Monoclinic YGaSc4N6 from first principles

YGaSc4N6 was modelled from YSc2N3 (P-3m1; itself made from ScN by substitution) by making a 2 + 2 superlattice of Y and Ga (11-20) planes ({110} on the underlying cubic axes).

Method
We optimised the atoms and lattice with plane-wave PBE in Quantum ESPRESSO, keeping the symmetry. We then ran mBJ (VASP) on the result. For comparison we relaxed it with the machine-learned potential MACE-MPA-0.

Computing times, on virtual CPUs of a shared server
Method | k-points | One run
PBE (Quantum ESPRESSO) | 4×3×3 | 6 min on 8 CPUs
mBJ (VASP) | 4×3×3 | not given
MACE-MPA-0 | n/a | under 1 s on 1 CPU
One run is the wall time to compute the 24-atom cell from scratch, at fixed geometry with those k-points, plus any analysis of its bands, orbitals and charges, which differs between methods.

Structure
data_YGaSc4N6
_symmetry_space_group_name_H-M 'P2/c'
_symmetry_Int_Tables_number 13
_cell_length_a 7.917
_cell_length_b 6.454
_cell_length_c 5.561
_cell_angle_alpha 90
_cell_angle_beta 90.68
_cell_angle_gamma 90
loop_
_atom_site_label
_atom_site_fract_x
_atom_site_fract_y
_atom_site_fract_z
N1 0.5 0.1216 0.25
N2 0.5 0.6252 0.25
N3 0.165 0.1126 0.5691
N4 0.1816 0.376 0.0827
Sc1 0.6644 0.1243 0.5823
Sc2 0.3364 0.3756 0.4132
Ga1 0 0.1119 0.25
Y1 0 0.6321 0.25

Y has 6 N at 2.33 to 2.39 Å; Sc has 6 N at 2.20 to 2.35 Å; Ga has 6 N at 2.19 to 2.42 Å.

Stability
At 0 K, MACE-MPA-0 finds no imaginary vibration at the zone centre.

Properties
Band gap (eV): PBE gives 0.56, mBJ gives 1.49
Formation energy (eV/atom): PBE gives −1.512, MACE-MPA-0 gives −1.541
Volume per atom (Å³): PBE gives 11.84, MACE-MPA-0 gives 11.82
Bulk modulus (GPa): MACE-MPA-0 gives 175

In PBE the gap is indirect; the valence edge is mainly N p; the conduction edge is mainly Sc d.